Relaxed structures: Cu3AgZn2Si2Te8

Biaxial strain was applied to Cu3AgZn2Si2Te8 in the (010) plane. Positive strain is tensile. Indices refer to the conventional cell of the ordered crystal (C2). On the tetragonal axes of the simpler crystal in which Ag and Cu aren't told apart, (010) is of the type {001}. The atoms and the rest of the lattice relaxed, so that the only stress is the imposed one.

Cu3AgZn2Si2Te8 (C2), relaxed in r2SCAN (VASP):
{"group": "C2", "cell": {"a": 8.517, "b": 12.063, "c": 8.53, "beta": 90.02}, "sites": [["Ag", "2b", 0, 0, 0.5], ["Cu", "2a", 0, 0.5001, 0], ["Cu", "2a", 0, 0.9974, 0], ["Cu", "2b", 0, 0.503, 0.5], ["Si", "4c", 0.2487, 0.2501, 0.754], ["Te", "4c", 0.0077, 0.1263, 0.7637], ["Te", "4c", 0.01, 0.6207, 0.2492], ["Te", "4c", 0.2378, 0.3714, 0.5097], ["Te", "4c", 0.249, 0.8812, 0.0084], ["Zn", "4c", 0.2474, 0.7501, 0.7534]]}

Cu3AgZn2Si2Te8 (C2), -0.5% biaxial strain in the (010) plane, relaxed in r2SCAN (VASP):
{"group": "C2", "cell": {"a": 8.475, "b": 12.134, "c": 8.487, "beta": 90.01}, "sites": [["Ag", "2b", 0, 0.9998, 0.5], ["Cu", "2a", 0, 0.5001, 0], ["Cu", "2a", 0, 0.9973, 0], ["Cu", "2b", 0, 0.5033, 0.5], ["Si", "4c", 0.249, 0.2501, 0.754], ["Te", "4c", 0.0078, 0.1264, 0.7637], ["Te", "4c", 0.0096, 0.621, 0.2491], ["Te", "4c", 0.2377, 0.3712, 0.5095], ["Te", "4c", 0.2491, 0.8811, 0.0082], ["Zn", "4c", 0.2478, 0.7501, 0.7534]]}

Cu3AgZn2Si2Te8 (C2), -0.5% biaxial strain in the (010) plane, relaxed in PBEsol (VASP):
{"group": "C2", "cell": {"a": 8.426, "b": 12.0, "c": 8.441, "beta": 90.0}, "sites": [["Ag", "2a", 0, 0.5005, 0], ["Cu", "2a", 0, 0.9966, 0], ["Cu", "2b", 0, 0.5029, 0.5], ["Cu", "2b", 0, 0.9995, 0.5], ["Si", "4c", 0.2493, 0.2499, 0.7464], ["Te", "4c", 0.0067, 0.3752, 0.7369], ["Te", "4c", 0.0079, 0.8803, 0.2508], ["Te", "4c", 0.2377, 0.1273, 0.9924], ["Te", "4c", 0.2495, 0.6177, 0.4928], ["Zn", "4c", 0.2483, 0.7499, 0.7461]]}

Cu3AgZn2Si2Te8 (C2), +0.5% biaxial strain in the (010) plane, relaxed in r2SCAN (VASP):
{"group": "C2", "cell": {"a": 8.56, "b": 11.993, "c": 8.573, "beta": 90.01}, "sites": [["Ag", "2b", 0, 0.0001, 0.5], ["Cu", "2a", 0, 0.5001, 0], ["Cu", "2a", 0, 0.9974, 0], ["Cu", "2b", 0, 0.5029, 0.5], ["Si", "4c", 0.2487, 0.2501, 0.7539], ["Te", "4c", 0.0079, 0.1262, 0.7637], ["Te", "4c", 0.0104, 0.6205, 0.2493], ["Te", "4c", 0.2378, 0.3715, 0.5099], ["Te", "4c", 0.249, 0.8814, 0.0086], ["Zn", "4c", 0.2473, 0.75, 0.7533]]}

Cu3AgZn2Si2Te8 (C2), +0.5% biaxial strain in the (010) plane, relaxed in PBEsol (VASP):
{"group": "C2", "cell": {"a": 8.511, "b": 11.853, "c": 8.525, "beta": 90.0}, "sites": [["Ag", "2a", 0, 0.5005, 0], ["Cu", "2a", 0, 0.9967, 0], ["Cu", "2b", 0, 0.503, 0.5], ["Cu", "2b", 0, 0.9993, 0.5], ["Si", "4c", 0.2491, 0.2499, 0.7466], ["Te", "4c", 0.0071, 0.3756, 0.7369], ["Te", "4c", 0.0084, 0.8806, 0.2507], ["Te", "4c", 0.2377, 0.1269, 0.9922], ["Te", "4c", 0.2495, 0.6173, 0.4923], ["Zn", "4c", 0.2484, 0.75, 0.7461]]}

Cu3AgZn2Si2Te8 (C2), +1% biaxial strain in the (010) plane, relaxed in r2SCAN (VASP):
{"group": "C2", "cell": {"a": 8.603, "b": 11.922, "c": 8.615, "beta": 90.01}, "sites": [["Ag", "2b", 0, 0, 0.5], ["Cu", "2a", 0, 0.5002, 0], ["Cu", "2a", 0, 0.9975, 0], ["Cu", "2b", 0, 0.5027, 0.5], ["Si", "4c", 0.2486, 0.2501, 0.7538], ["Te", "4c", 0.0082, 0.126, 0.7636], ["Te", "4c", 0.0106, 0.6204, 0.2494], ["Te", "4c", 0.2378, 0.3717, 0.51], ["Te", "4c", 0.249, 0.8817, 0.0089], ["Zn", "4c", 0.2474, 0.75, 0.7534]]}

Cu3AgZn2Si2Te8 (C2), +1% biaxial strain in the (010) plane, relaxed in PBEsol (VASP):
{"group": "C2", "cell": {"a": 8.553, "b": 11.779, "c": 8.568, "beta": 90.0}, "sites": [["Ag", "2a", 0, 0.5006, 0], ["Cu", "2a", 0, 0.9967, 0], ["Cu", "2b", 0, 0.503, 0.5], ["Cu", "2b", 0, 0.9993, 0.5], ["Si", "4c", 0.249, 0.2498, 0.7467], ["Te", "4c", 0.0072, 0.3758, 0.737], ["Te", "4c", 0.0087, 0.8808, 0.2507], ["Te", "4c", 0.2377, 0.1267, 0.992], ["Te", "4c", 0.2495, 0.6171, 0.4921], ["Zn", "4c", 0.2483, 0.75, 0.7462]]}

Cu3AgZn2Si2Te8 (C2), +1% biaxial strain in the (010) plane, other dimensions held, relaxed in r2SCAN (VASP):
{"group": "C2", "cell": {"a": 8.603, "b": 12.064, "c": 8.615, "beta": 90.01}, "sites": [["Ag", "2b", 0, 0.9999, 0.5], ["Cu", "2a", 0, 0.5003, 0], ["Cu", "2a", 0, 0.9974, 0], ["Cu", "2b", 0, 0.5028, 0.5], ["Si", "4c", 0.2488, 0.2501, 0.7539], ["Te", "4c", 0.0087, 0.1261, 0.7636], ["Te", "4c", 0.0104, 0.6208, 0.2493], ["Te", "4c", 0.2378, 0.3714, 0.5102], ["Te", "4c", 0.2491, 0.8813, 0.009], ["Zn", "4c", 0.2481, 0.7501, 0.7534]]}

Cu3AgZn2Si2Te8 (C2), +1% biaxial strain in the (010) plane, other dimensions held, relaxed in PBEsol (VASP):
{"group": "C2", "cell": {"a": 8.553, "b": 11.927, "c": 8.568, "beta": 90.0}, "sites": [["Ag", "2a", 0, 0.5005, 0], ["Cu", "2a", 0, 0.9968, 0], ["Cu", "2b", 0, 0.5028, 0.5], ["Cu", "2b", 0, 0.9994, 0.5], ["Si", "4c", 0.249, 0.2499, 0.7465], ["Te", "4c", 0.0074, 0.3756, 0.737], ["Te", "4c", 0.0088, 0.8806, 0.2507], ["Te", "4c", 0.2378, 0.1269, 0.9916], ["Te", "4c", 0.2495, 0.6174, 0.4921], ["Zn", "4c", 0.2485, 0.75, 0.7464]]}
